Relaxed structures: Hf5TaN6

Biaxial strain was applied to Hf5TaN6 in the (001) plane. Positive strain is tensile. Indices refer to the conventional cell of the ordered crystal (Amm2). On the hexagonal axes of the simpler crystal in which Hf and Ta aren't told apart, (001) is of the type {10-10}. The atoms and the rest of the lattice relaxed, so that the only stress is the imposed one.

Hf5TaN6 (Amm2), -1.6% biaxial strain in the (001) plane, relaxed in PBE (VASP):
{"group": "Amm2", "cell": {"a": 5.372, "b": 3.068, "c": 16.361}, "sites": [["Hf", "2a", 0, 0, 0.5565], ["Hf", "2a", 0, 0, 0.8876], ["Hf", "2b", 0.5, 0, 0.1106], ["Hf", "2b", 0.5, 0, 0.4446], ["Hf", "2b", 0.5, 0, 0.7775], ["N", "4c", 0.2467, 0, 0.6685], ["N", "4c", 0.2477, 0, 0.3315], ["N", "4c", 0.2498, 0, 0.0002], ["Ta", "2a", 0, 0, 0.2228]]}

Hf5TaN6 (Amm2), -0.8% biaxial strain in the (001) plane, relaxed in PBE (VASP):
{"group": "Amm2", "cell": {"a": 5.416, "b": 3.093, "c": 16.288}, "sites": [["Hf", "2a", 0, 0, 0.5566], ["Hf", "2a", 0, 0, 0.8875], ["Hf", "2b", 0.5, 0, 0.1106], ["Hf", "2b", 0.5, 0, 0.4446], ["Hf", "2b", 0.5, 0, 0.7775], ["N", "4c", 0.2466, 0, 0.6685], ["N", "4c", 0.2477, 0, 0.3315], ["N", "4c", 0.2498, 0, 0.0002], ["Ta", "2a", 0, 0, 0.2228]]}

Hf5TaN6 (Amm2), +0.8% biaxial strain in the (001) plane, relaxed in PBE (VASP):
{"group": "Amm2", "cell": {"a": 5.503, "b": 3.143, "c": 16.148}, "sites": [["Hf", "2a", 0, 0, 0.5569], ["Hf", "2a", 0, 0, 0.8875], ["Hf", "2b", 0.5, 0, 0.1105], ["Hf", "2b", 0.5, 0, 0.4445], ["Hf", "2b", 0.5, 0, 0.7774], ["N", "4c", 0.2465, 0, 0.6686], ["N", "4c", 0.2476, 0, 0.3315], ["N", "4c", 0.2497, 0, 0.0001], ["Ta", "2a", 0, 0, 0.2229]]}

Hf5TaN6 (Amm2), +1.6% biaxial strain in the (001) plane, relaxed in PBE (VASP):
{"group": "Amm2", "cell": {"a": 5.547, "b": 3.168, "c": 16.08}, "sites": [["Hf", "2a", 0, 0, 0.5571], ["Hf", "2a", 0, 0, 0.8875], ["Hf", "2b", 0.5, 0, 0.1104], ["Hf", "2b", 0.5, 0, 0.4444], ["Hf", "2b", 0.5, 0, 0.7773], ["N", "4c", 0.2464, 0, 0.6686], ["N", "4c", 0.2475, 0, 0.3315], ["N", "4c", 0.2497, 0, 0.0001], ["Ta", "2a", 0, 0, 0.2231]]}

Hf5TaN6 (Amm2), +1.6% biaxial strain in the (001) plane, other dimensions held, relaxed in PBE (VASP):
{"group": "Amm2", "cell": {"a": 5.547, "b": 3.168, "c": 16.216}, "sites": [["Hf", "2a", 0, 0, 0.5571], ["Hf", "2a", 0, 0, 0.8874], ["Hf", "2b", 0.5, 0, 0.1103], ["Hf", "2b", 0.5, 0, 0.4445], ["Hf", "2b", 0.5, 0, 0.7772], ["N", "4c", 0.2464, 0, 0.6686], ["N", "4c", 0.2475, 0, 0.3314], ["N", "4c", 0.2497, 0, 0.0001], ["Ta", "2a", 0, 0, 0.2231]]}
